Computed properties of In4AlP4Sb (I-4m2)

The starting structure is that of InP (F-43m), with 1/5 of the In replaced by Al and 1/5 of the P replaced by Sb in one ordered arrangement.

Method
The geometry is from PBEsol (our DFT code, 420 eV cutoff) under symmetry constraints. Single-point runs followed with the hybrid HSE06 (our DFT code) and the hybrid HSEsol+SOC (our DFT code). Values from the machine-learned potential PET-OMat-S follow a separate relaxation.

Computing times, on virtual CPUs of a shared AMD EPYC server
Method | k-points | One run
PBEsol (our DFT code) | 8×8×8 | 80 s on 1 CPU
r2SCAN (VASP) | 8×8×8 | not given
MS0 (VASP) | 8×8×8 | not given
HSE06 (our DFT code) | 8×8×8 | 2 min on 16 CPUs
HSEsol+SOC (our DFT code) | 4×4×4 | 3.2 min on 8 CPUs
PET-OMat-S | n/a | under 1 s on 1 CPU
One run is the wall time to compute the 10-atom cell from scratch, at fixed geometry with those k-points, plus any analysis of its bands, orbitals and charges, which differs between methods.

The formation energy's elemental references include orthorhombic P. The hardness isn't simulated, but is estimated as 0.151 times the shear modulus, by Teter's empirical rule. In tests on known covalent crystals, that was typically within 20% of the measured hardness, and at times 50% off. It leaves out the hardening of real samples by alloying, dopants and other defects. HSEsol is HSE06's screened hybrid on PBEsol in place of PBE.

Structure
Tetragonal, I-4m2 (No. 119), with a = 4.185 Å, c = 29.575 Å
Al 2b (0, 0, 1/2)
P 4f (0, 1/2, 0.0411), 4f (1/2, 0, 0.1404)
In 4e (0, 0, 0.3102), 4e (0, 0, 0.0909)
Sb 2c (0, 1/2, 1/4)

Properties
Property | Method and value
Band gap (eV) | PBEsol gives 0.28, HSE06 gives 1.04, HSEsol+SOC gives 0.82
Formation energy (eV/atom) | PBEsol gives −0.211, PET-OMat-S gives −0.240
Volume per atom (Å³) | PBEsol gives 25.90, PET-OMat-S gives 26.94
Bulk modulus (GPa) | PBEsol gives 64, PET-OMat-S gives 56
Vickers hardness estimate (GPa) | PBEsol gives 4.6, PET-OMat-S gives 4.2
Shear modulus (GPa) | PBEsol gives 30, PET-OMat-S gives 28
Debye temperature from elasticity (K) | PBEsol gives 285, PET-OMat-S gives 275

The PBEsol gap is so narrow that the bands may be crossed or inverted.

Stability
At 0 K, PBEsol finds no imaginary vibration at the zone centre.